Crystal record: K3RbGe2I8 (Amm2)

This crystal was modelled from Cs2GeI4 (I4/mmm) by replacing Cs by Rb, then replacing 75% of the Rb by K in an ordered pattern.

Method
Structure relaxed by HSE06 in the program VASP. Also run on that structure: G0W0@r2SCAN (VASP).

Computing times, on virtual CPUs of a shared Intel Xeon server
Method | k-points | One run
HSE06 (VASP) | 2×2×2 | 7.3 min on 16 CPUs
r2SCAN (VASP) | 3×3×3 | 4.1 min on 6 CPUs
G0W0@r2SCAN (VASP) | 2×2×2 | 52 min on 16 CPUs
evGW0@r2SCAN (VASP) | 1×1×1 | 5.8 min on 6 CPUs
One run is the wall time to compute the 14-atom cell from scratch, at fixed geometry with those k-points, plus any analysis of its bands, orbitals and charges, which differs between methods. Semilocal runs correct the energies, forces and stresses of HSE06 (VASP) for a coarse k-mesh, and a single run's time leaves them out.

A machine-learned potential finds that this structure, once disturbed, distorts and gains at least 24 meV per atom. The G0W0@r2SCAN gap is rough, as its basis and k-mesh aren't fully converged. Spin-orbit coupling is left out of the properties listed below, though the crystal holds I. The formation energy's elemental references include the I2 molecule. The HSE06 k-mesh is coarse, which can put its gap about 0.05 eV off.

Structure
data_K3RbGe2I8
_symmetry_space_group_name_H-M 'Amm2'
_symmetry_Int_Tables_number 38
_cell_length_a 8.287
_cell_length_b 8.285
_cell_length_c 18.097
_cell_angle_alpha 90
_cell_angle_beta 90
_cell_angle_gamma 90
loop_
_atom_site_label
_atom_site_fract_x
_atom_site_fract_y
_atom_site_fract_z
Ge1 0 0 0.0001
Ge2 0.5 0 0.5011
I1 0.2514 0.2488 0.0009
I2 0 0 0.8322
I3 0.5 0 0.3341
I4 0.5 0 0.6663
I5 0 0 0.163
K1 0 0 0.638
K2 0.5 0 0.1386
K3 0.5 0 0.8618
Rb1 0 0 0.3611

Properties
Property | HSE06 | G0W0@r2SCAN
Band gap (eV) | 1.43 | 1.66
Formation energy (eV/atom) | −1.099 | n/a
Volume per atom (Å³) | 44.37 | n/a

In HSE06 the gap is direct in this ordered cell; the valence edge is mainly I p and Ge s; the conduction edge is mainly Ge p. The self-consistent evGW0@r2SCAN in the program VASP gives a band gap of 1.31 eV. PBEsol in the program GPAW disagrees on the band gap, giving 0.83 eV. Local-orbital PBEsol+D3 in the program SIESTA disagrees on the band gap, giving 0.95 eV.

Stability
At 0 K, the machine-learned potential PET-MAD-S 1.6+D3(BJ) finds it unstable, with imaginary vibration at the zone centre (down to 34i cm⁻¹).